Relaxed structures: LaAlF6

A uniaxial stress strained LaAlF6 along [110]. Positive strain is tensile. Indices refer to the conventional cell of the ordered crystal (Fm-3m). The atoms and the rest of the lattice relaxed, so that the only stress is the imposed one.

LaAlF6 (Fm-3m), relaxed in HSE06 (our DFT code):
{"group": "Fm-3m", "cell": {"a": 8.279}, "sites": [["Al", "4b", 0, 0, 0.5], ["F", "24e", 0, 0, 0.2814], ["La", "4a", 0, 0, 0]]}

LaAlF6 (Fm-3m), relaxed in rSCAN (VASP):
{"group": "Fm-3m", "cell": {"a": 8.255}, "sites": [["Al", "4b", 0, 0, 0.5], ["F", "24e", 0, 0, 0.2815], ["La", "4a", 0, 0, 0]]}

LaAlF6 (Fm-3m), relaxed in AM05 (SIESTA):
{"group": "Fm-3m", "cell": {"a": 8.317}, "sites": [["Al", "4b", 0, 0, 0.5], ["F", "24e", 0, 0, 0.2796], ["La", "4a", 0, 0, 0]]}

LaAlF6 (Fm-3m), -2% uniaxial strain along [110], relaxed in HSE06 (our DFT code):
{"group": "Immm", "cell": {"a": 5.737, "b": 5.945, "c": 8.282}, "sites": [["Al", "2c", 0, 0, 0.5], ["F", "4i", 0, 0, 0.2814], ["F", "8n", 0.2213, 0.2161, 0.5], ["La", "2a", 0, 0, 0]]}

LaAlF6 (Fm-3m), -2% uniaxial strain along [110], relaxed in PBEsol (Quantum ESPRESSO):
{"group": "Immm", "cell": {"a": 5.727, "b": 5.936, "c": 8.268}, "sites": [["Al", "2c", 0, 0, 0.5], ["F", "4i", 0, 0, 0.28], ["F", "8n", 0.2227, 0.2174, 0.5], ["La", "2a", 0, 0, 0]]}

LaAlF6 (Fm-3m), -2% uniaxial strain along [110], relaxed in r2SCAN (our DFT code):
{"group": "Immm", "cell": {"a": 5.738, "b": 5.948, "c": 8.283}, "sites": [["Al", "2c", 0, 0, 0.5], ["F", "4i", 0, 0, 0.2817], ["F", "8n", 0.2213, 0.2157, 0.5], ["La", "2a", 0, 0, 0]]}

LaAlF6 (Fm-3m), -2% uniaxial strain along [110], relaxed in rSCAN (VASP):
{"group": "Immm", "cell": {"a": 5.721, "b": 5.931, "c": 8.258}, "sites": [["Al", "2c", 0, 0, 0.5], ["F", "4i", 0, 0, 0.2815], ["F", "8n", 0.2214, 0.2159, 0.5], ["La", "2a", 0, 0, 0]]}

LaAlF6 (Fm-3m), -2% uniaxial strain along [110], relaxed in AM05 (SIESTA):
{"group": "Immm", "cell": {"a": 5.763, "b": 5.974, "c": 8.319}, "sites": [["Al", "2c", 0, 0, 0.5], ["F", "4i", 0, 0, 0.2797], ["F", "8n", 0.2233, 0.2178, 0.5], ["La", "2a", 0, 0, 0]]}

LaAlF6 (Fm-3m), -1% uniaxial strain along [110], relaxed in HSE06 (our DFT code):
{"group": "Immm", "cell": {"a": 5.795, "b": 5.9, "c": 8.281}, "sites": [["Al", "2c", 0, 0, 0.5], ["F", "4i", 0, 0, 0.2814], ["F", "8n", 0.2199, 0.2173, 0.5], ["La", "2a", 0, 0, 0]]}

LaAlF6 (Fm-3m), -1% uniaxial strain along [110], relaxed in PBEsol (Quantum ESPRESSO):
{"group": "Immm", "cell": {"a": 5.785, "b": 5.89, "c": 8.266}, "sites": [["Al", "2c", 0, 0, 0.5], ["F", "4i", 0, 0, 0.2801], ["F", "8n", 0.2213, 0.2187, 0.5], ["La", "2a", 0, 0, 0]]}

LaAlF6 (Fm-3m), -1% uniaxial strain along [110], relaxed in r2SCAN (our DFT code):
{"group": "Immm", "cell": {"a": 5.796, "b": 5.902, "c": 8.282}, "sites": [["Al", "2c", 0, 0, 0.5], ["F", "4i", 0, 0, 0.2817], ["F", "8n", 0.2198, 0.217, 0.5], ["La", "2a", 0, 0, 0]]}

LaAlF6 (Fm-3m), -1% uniaxial strain along [110], relaxed in rSCAN (VASP):
{"group": "Immm", "cell": {"a": 5.779, "b": 5.885, "c": 8.257}, "sites": [["Al", "2c", 0, 0, 0.5], ["F", "4i", 0, 0, 0.2815], ["F", "8n", 0.2199, 0.2172, 0.5], ["La", "2a", 0, 0, 0]]}

LaAlF6 (Fm-3m), -1% uniaxial strain along [110], relaxed in AM05 (SIESTA):
{"group": "Immm", "cell": {"a": 5.822, "b": 5.927, "c": 8.318}, "sites": [["Al", "2c", 0, 0, 0.5], ["F", "4i", 0, 0, 0.2797], ["F", "8n", 0.2218, 0.2191, 0.5], ["La", "2a", 0, 0, 0]]}

LaAlF6 (Fm-3m), +1% uniaxial strain along [110], relaxed in HSE06 (our DFT code):
{"group": "Immm", "cell": {"a": 5.808, "b": 5.912, "c": 8.277}, "sites": [["Al", "2c", 0, 0, 0.5], ["F", "4i", 0, 0, 0.2814], ["F", "8n", 0.2199, 0.2173, 0.5], ["La", "2a", 0, 0, 0]]}

LaAlF6 (Fm-3m), +1% uniaxial strain along [110], relaxed in PBEsol (Quantum ESPRESSO):
{"group": "Immm", "cell": {"a": 5.797, "b": 5.902, "c": 8.263}, "sites": [["Al", "2c", 0, 0, 0.5], ["F", "4i", 0, 0, 0.28], ["F", "8n", 0.2212, 0.2186, 0.5], ["La", "2a", 0, 0, 0]]}

LaAlF6 (Fm-3m), +1% uniaxial strain along [110], relaxed in r2SCAN (our DFT code):
{"group": "Immm", "cell": {"a": 5.807, "b": 5.913, "c": 8.278}, "sites": [["Al", "2c", 0, 0, 0.5], ["F", "4i", 0, 0, 0.2817], ["F", "8n", 0.2197, 0.2169, 0.5], ["La", "2a", 0, 0, 0]]}

LaAlF6 (Fm-3m), +1% uniaxial strain along [110], relaxed in rSCAN (VASP):
{"group": "Immm", "cell": {"a": 5.79, "b": 5.896, "c": 8.254}, "sites": [["Al", "2c", 0, 0, 0.5], ["F", "4i", 0, 0, 0.2815], ["F", "8n", 0.2199, 0.2171, 0.5], ["La", "2a", 0, 0, 0]]}

LaAlF6 (Fm-3m), +1% uniaxial strain along [110], relaxed in AM05 (SIESTA):
{"group": "Immm", "cell": {"a": 5.833, "b": 5.94, "c": 8.315}, "sites": [["Al", "2c", 0, 0, 0.5], ["F", "4i", 0, 0, 0.2796], ["F", "8n", 0.2217, 0.219, 0.5], ["La", "2a", 0, 0, 0]]}

LaAlF6 (Fm-3m), +2% uniaxial strain along [110], relaxed in HSE06 (our DFT code):
{"group": "Immm", "cell": {"a": 5.762, "b": 5.971, "c": 8.274}, "sites": [["Al", "2c", 0, 0, 0.5], ["F", "4i", 0, 0, 0.2814], ["F", "8n", 0.2211, 0.216, 0.5], ["La", "2a", 0, 0, 0]]}

LaAlF6 (Fm-3m), +2% uniaxial strain along [110], relaxed in PBEsol (Quantum ESPRESSO):
{"group": "Immm", "cell": {"a": 5.749, "b": 5.961, "c": 8.261}, "sites": [["Al", "2c", 0, 0, 0.5], ["F", "4i", 0, 0, 0.28], ["F", "8n", 0.2226, 0.2174, 0.5], ["La", "2a", 0, 0, 0]]}

LaAlF6 (Fm-3m), +2% uniaxial strain along [110], relaxed in r2SCAN (our DFT code):
{"group": "Immm", "cell": {"a": 5.76, "b": 5.972, "c": 8.276}, "sites": [["Al", "2c", 0, 0, 0.5], ["F", "4i", 0, 0, 0.2816], ["F", "8n", 0.2211, 0.2156, 0.5], ["La", "2a", 0, 0, 0]]}

LaAlF6 (Fm-3m), +2% uniaxial strain along [110], relaxed in rSCAN (VASP):
{"group": "Immm", "cell": {"a": 5.741, "b": 5.954, "c": 8.251}, "sites": [["Al", "2c", 0, 0, 0.5], ["F", "4i", 0, 0, 0.2815], ["F", "8n", 0.2213, 0.2158, 0.5], ["La", "2a", 0, 0, 0]]}

LaAlF6 (Fm-3m), +2% uniaxial strain along [110], relaxed in AM05 (SIESTA):
{"group": "Immm", "cell": {"a": 5.786, "b": 5.999, "c": 8.314}, "sites": [["Al", "2c", 0, 0, 0.5], ["F", "4i", 0, 0, 0.2796], ["F", "8n", 0.2231, 0.2178, 0.5], ["La", "2a", 0, 0, 0]]}

LaAlF6 (Fm-3m), +2% uniaxial strain along [110], other dimensions held, relaxed in HSE06 (our DFT code):
{"group": "Immm", "cell": {"a": 5.854, "b": 5.971, "c": 8.279}, "sites": [["Al", "2c", 0, 0, 0.5], ["F", "4i", 0, 0, 0.2814], ["F", "8n", 0.2196, 0.2169, 0.5], ["La", "2a", 0, 0, 0]]}

LaAlF6 (Fm-3m), +2% uniaxial strain along [110], other dimensions held, relaxed in PBEsol (Quantum ESPRESSO):
{"group": "Immm", "cell": {"a": 5.844, "b": 5.961, "c": 8.265}, "sites": [["Al", "2c", 0, 0, 0.5], ["F", "4i", 0, 0, 0.28], ["F", "8n", 0.221, 0.2183, 0.5], ["La", "2a", 0, 0, 0]]}

LaAlF6 (Fm-3m), +2% uniaxial strain along [110], other dimensions held, relaxed in r2SCAN (our DFT code):
{"group": "Immm", "cell": {"a": 5.855, "b": 5.972, "c": 8.28}, "sites": [["Al", "2c", 0, 0, 0.5], ["F", "4i", 0, 0, 0.2817], ["F", "8n", 0.2194, 0.2165, 0.5], ["La", "2a", 0, 0, 0]]}

LaAlF6 (Fm-3m), +2% uniaxial strain along [110], other dimensions held, relaxed in rSCAN (VASP):
{"group": "Immm", "cell": {"a": 5.837, "b": 5.954, "c": 8.255}, "sites": [["Al", "2c", 0, 0, 0.5], ["F", "4i", 0, 0, 0.2815], ["F", "8n", 0.2196, 0.2167, 0.5], ["La", "2a", 0, 0, 0]]}

LaAlF6 (Fm-3m), +2% uniaxial strain along [110], other dimensions held, relaxed in AM05 (SIESTA):
{"group": "Immm", "cell": {"a": 5.881, "b": 5.999, "c": 8.317}, "sites": [["Al", "2c", 0, 0, 0.5], ["F", "4i", 0, 0, 0.2795], ["F", "8n", 0.2214, 0.2187, 0.5], ["La", "2a", 0, 0, 0]]}
